Relaxed structures: NbVC

One point defect at a time was put into NbVC: C vacancy; V vacancy; V-on-Nb antisite. The perfect cell has 27 atoms. Its lattice was held, and the atoms relaxed.

A neutral C vacancy in NbVC (P3m1), 27-atom cell, relaxed in PBEsol (VASP):
{"group": "R3m", "cell": {"a": 8.997, "c": 14.154}, "sites": [["C", "3a", 0, 0, 0.3302], ["C", "3a", 0, 0, 0.6597], ["C", "18c", 0.0017, 0.3349, 0.6611], ["Nb", "9b", 0.221, 0.442, 0.087], ["Nb", "9b", 0.2215, 0.443, 0.7555], ["Nb", "9b", 0.2218, 0.1109, 0.7518], ["V", "9b", 0.0987, 0.5494, 0.5815], ["V", "9b", 0.1079, 0.5539, 0.2531], ["V", "9b", 0.11, 0.22, 0.2541]]}

A neutral V vacancy in NbVC (P3m1), 27-atom cell, relaxed in PBEsol (VASP):
{"group": "R3m", "cell": {"a": 8.997, "c": 14.154}, "sites": [["C", "9b", 0.2181, 0.4361, 0.1059], ["C", "9b", 0.2217, 0.4434, 0.4373], ["C", "9b", 0.2221, 0.1111, 0.1063], ["Nb", "9b", 0.109, 0.218, 0.2001], ["Nb", "9b", 0.1091, 0.2181, 0.5263], ["Nb", "9b", 0.1105, 0.221, 0.8643], ["V", "3a", 0, 0, 0.0298], ["V", "3a", 0, 0, 0.6974], ["V", "18c", 0.0019, 0.3311, 0.0314]]}

A neutral V-on-Nb antisite in NbVC (P3m1), 27-atom cell, relaxed in PBEsol (VASP):
{"group": "R3m", "cell": {"a": 8.997, "c": 14.154}, "sites": [["C", "9b", 0.1092, 0.2183, 0.8842], ["C", "9b", 0.1102, 0.5551, 0.8837], ["C", "9b", 0.1106, 0.5553, 0.2171], ["Nb", "3a", 0, 0, 0.3086], ["Nb", "3a", 0, 0, 0.6423], ["Nb", "18c", 0.0005, 0.3311, 0.9755], ["V", "3a", 0, 0, 0.9665], ["V", "9b", 0.2215, 0.1108, 0.1406], ["V", "9b", 0.2216, 0.1108, 0.4758], ["V", "9b", 0.2222, 0.4444, 0.4749]]}
